Relaxed structures: Ce3ZrO8

Biaxial strain was applied to Ce3ZrO8 in the (100) plane. Positive strain is tensile. Indices refer to the conventional cell of the ordered crystal (C2/m). On the cubic axes of the simpler crystal in which Ce and Zr aren't told apart, (100) is of the type {111}. The atoms and the rest of the lattice relaxed, so that the only stress is the imposed one.

Ce3ZrO8 (C2/m), -1.5% biaxial strain in the (100) plane, relaxed in PBEsol:
{"group": "C2/m", "cell": {"a": 12.631, "b": 3.716, "c": 6.414, "beta": 99.59}, "sites": [["Ce", "2a", 0, 0, 0], ["Ce", "4i", 0.2481, 0, 0.7468], ["O", "4i", 0.0587, 0.5, 0.1988], ["O", "4i", 0.0607, 0, 0.6746], ["O", "4i", 0.1808, 0.5, 0.5609], ["O", "4i", 0.1862, 0, 0.0628], ["Zr", "2d", 0, 0.5, 0.5]]}

Ce3ZrO8 (C2/m), -0.75% biaxial strain in the (100) plane, relaxed in PBEsol:
{"group": "C2/m", "cell": {"a": 12.525, "b": 3.744, "c": 6.463, "beta": 99.75}, "sites": [["Ce", "2a", 0, 0, 0], ["Ce", "4i", 0.2481, 0, 0.7466], ["O", "4i", 0.0582, 0.5, 0.1987], ["O", "4i", 0.0603, 0, 0.6745], ["O", "4i", 0.181, 0.5, 0.5609], ["O", "4i", 0.1866, 0, 0.0629], ["Zr", "2d", 0, 0.5, 0.5]]}

Ce3ZrO8 (C2/m), +0.75% biaxial strain in the (100) plane, relaxed in PBEsol:
{"group": "C2/m", "cell": {"a": 12.323, "b": 3.801, "c": 6.561, "beta": 100.06}, "sites": [["Ce", "2a", 0, 0, 0], ["Ce", "4i", 0.2481, 0, 0.746], ["O", "4i", 0.0573, 0.5, 0.1985], ["O", "4i", 0.0595, 0, 0.6744], ["O", "4i", 0.1814, 0.5, 0.5611], ["O", "4i", 0.1873, 0, 0.0631], ["Zr", "2d", 0, 0.5, 0.5]]}

Ce3ZrO8 (C2/m), +1.5% biaxial strain in the (100) plane, relaxed in PBEsol:
{"group": "C2/m", "cell": {"a": 12.228, "b": 3.829, "c": 6.61, "beta": 100.21}, "sites": [["Ce", "2a", 0, 0, 0], ["Ce", "4i", 0.2482, 0, 0.7457], ["O", "4i", 0.0569, 0.5, 0.1985], ["O", "4i", 0.0591, 0, 0.6742], ["O", "4i", 0.1817, 0.5, 0.5612], ["O", "4i", 0.1877, 0, 0.0631], ["Zr", "2d", 0, 0.5, 0.5]]}

Ce3ZrO8 (C2/m), +1.5% biaxial strain in the (100) plane, other dimensions held, relaxed in PBEsol:
{"group": "C2/m", "cell": {"a": 12.428, "b": 3.829, "c": 6.61, "beta": 100.05}, "sites": [["Ce", "2a", 0, 0, 0], ["Ce", "4i", 0.248, 0, 0.7459], ["O", "4i", 0.0571, 0.5, 0.1989], ["O", "4i", 0.0599, 0, 0.6741], ["O", "4i", 0.1814, 0.5, 0.561], ["O", "4i", 0.187, 0, 0.0629], ["Zr", "2d", 0, 0.5, 0.5]]}
